Relaxed structures: Ag5PO4Te

In Ag5PO4Te, one Te atom in 4 was replaced by Sb or Bi. All runs used one cell of 44 atoms, in which the atoms and the lattice relaxed.

Ag5PO4Te (P4/nmm), relaxed in r2SCAN+SOC:
{"group": "P4/nmm", "origin": 2, "cell": {"a": 6.984, "c": 7.385}, "sites": [["Ag", "2c", 0.25, 0.25, 0.0347], ["Ag", "8j", 0.0285, 0.0285, 0.2982], ["O", "8i", 0.0672, 0.75, 0.1194], ["P", "2a", 0.25, 0.75, 0], ["Te", "2c", 0.25, 0.25, 0.5119]]}

Sb substituting for Te in Ag5PO4Te (P4/nmm), 1 in 4, relaxed in r2SCAN:
{"group": "I4mm", "cell": {"a": 9.801, "c": 14.893}, "sites": [["Ag", "2a", 0, 0, 0.2679], ["Ag", "2a", 0, 0, 0.7709], ["Ag", "4b", 0, 0.5, 0.2309], ["Ag", "8d", 0, 0.2167, 0.8999], ["Ag", "8d", 0, 0.2217, 0.3984], ["Ag", "8d", 0, 0.2725, 0.0972], ["Ag", "8d", 0, 0.279, 0.6013], ["O", "8c", 0.1581, 0.1581, 0.1919], ["O", "8c", 0.1582, 0.1582, 0.6901], ["O", "16e", 0.1569, 0.3411, 0.8096], ["P", "8c", 0.2495, 0.2495, 0.7504], ["Sb", "2a", 0, 0, 0.0117], ["Te", "2a", 0, 0, 0.5057], ["Te", "4b", 0, 0.5, 0.494]]}

Sb substituting for Te in Ag5PO4Te (P4/nmm), 1 in 4, relaxed in PBEsol:
{"group": "I4mm", "cell": {"a": 9.698, "c": 14.672}, "sites": [["Ag", "2a", 0, 0, 0.2707], ["Ag", "2a", 0, 0, 0.7727], ["Ag", "4b", 0, 0.5, 0.2281], ["Ag", "8d", 0, 0.2157, 0.9019], ["Ag", "8d", 0, 0.2202, 0.401], ["Ag", "8d", 0, 0.2762, 0.0962], ["Ag", "8d", 0, 0.2804, 0.5986], ["O", "8c", 0.1564, 0.1564, 0.1905], ["O", "8c", 0.1568, 0.1568, 0.6888], ["O", "16e", 0.1557, 0.343, 0.8108], ["P", "8c", 0.2498, 0.2498, 0.7503], ["Sb", "2a", 0, 0, 0.0162], ["Te", "2a", 0, 0, 0.5104], ["Te", "4b", 0, 0.5, 0.4891]]}

Sb substituting for Te in Ag5PO4Te (P4/nmm), 1 in 4, relaxed in r2SCAN+SOC:
{"group": "I4mm", "cell": {"a": 9.798, "c": 14.892}, "sites": [["Ag", "2a", 0, 0, 0.2678], ["Ag", "2a", 0, 0, 0.7709], ["Ag", "4b", 0, 0.5, 0.2309], ["Ag", "8d", 0, 0.2165, 0.8999], ["Ag", "8d", 0, 0.2215, 0.3984], ["Ag", "8d", 0, 0.2727, 0.0972], ["Ag", "8d", 0, 0.2792, 0.6013], ["O", "8c", 0.1581, 0.1581, 0.1919], ["O", "8c", 0.1582, 0.1582, 0.6901], ["O", "16e", 0.1569, 0.3411, 0.8096], ["P", "8c", 0.2495, 0.2495, 0.7504], ["Sb", "2a", 0, 0, 0.0119], ["Te", "2a", 0, 0, 0.5061], ["Te", "4b", 0, 0.5, 0.4937]]}

Bi substituting for Te in Ag5PO4Te (P4/nmm), 1 in 4, relaxed in r2SCAN:
{"group": "I4mm", "cell": {"a": 9.832, "c": 14.877}, "sites": [["Ag", "2a", 0, 0, 0.2678], ["Ag", "2a", 0, 0, 0.7718], ["Ag", "4b", 0, 0.5, 0.2327], ["Ag", "8d", 0, 0.2175, 0.8993], ["Ag", "8d", 0, 0.2213, 0.3983], ["Ag", "8d", 0, 0.2792, 0.601], ["Ag", "8d", 0, 0.2801, 0.1002], ["Bi", "2a", 0, 0, 0.0183], ["O", "8c", 0.158, 0.158, 0.1907], ["O", "8c", 0.1586, 0.1586, 0.6897], ["O", "16e", 0.1581, 0.3417, 0.8089], ["P", "8c", 0.2499, 0.2499, 0.7497], ["Te", "2a", 0, 0, 0.5056], ["Te", "4b", 0, 0.5, 0.4923]]}

Bi substituting for Te in Ag5PO4Te (P4/nmm), 1 in 4, relaxed in PBEsol:
{"group": "I4mm", "cell": {"a": 9.734, "c": 14.638}, "sites": [["Ag", "2a", 0, 0, 0.2706], ["Ag", "2a", 0, 0, 0.7739], ["Ag", "4b", 0, 0.5, 0.2299], ["Ag", "8d", 0, 0.2171, 0.9016], ["Ag", "8d", 0, 0.2198, 0.401], ["Ag", "8d", 0, 0.2806, 0.5985], ["Ag", "8d", 0, 0.2828, 0.0984], ["Bi", "2a", 0, 0, 0.0228], ["O", "8c", 0.1564, 0.1564, 0.1892], ["O", "8c", 0.1572, 0.1572, 0.6884], ["O", "16e", 0.1565, 0.3432, 0.3102], ["P", "8c", 0.2499, 0.2499, 0.2496], ["Te", "2a", 0, 0, 0.5103], ["Te", "4b", 0, 0.5, 0.4875]]}

Bi substituting for Te in Ag5PO4Te (P4/nmm), 1 in 4, relaxed in r2SCAN+SOC:
{"group": "I4mm", "cell": {"a": 9.831, "c": 14.877}, "sites": [["Ag", "2a", 0, 0, 0.2679], ["Ag", "2a", 0, 0, 0.7712], ["Ag", "4b", 0, 0.5, 0.233], ["Ag", "8d", 0, 0.2171, 0.8988], ["Ag", "8d", 0, 0.2212, 0.3984], ["Ag", "8d", 0, 0.2793, 0.601], ["Ag", "8d", 0, 0.2809, 0.1006], ["Bi", "2a", 0, 0, 0.0191], ["O", "8c", 0.158, 0.158, 0.1906], ["O", "8c", 0.1587, 0.1587, 0.6896], ["O", "16e", 0.1582, 0.3417, 0.8089], ["P", "8c", 0.25, 0.25, 0.7496], ["Te", "2a", 0, 0, 0.5059], ["Te", "4b", 0, 0.5, 0.4919]]}
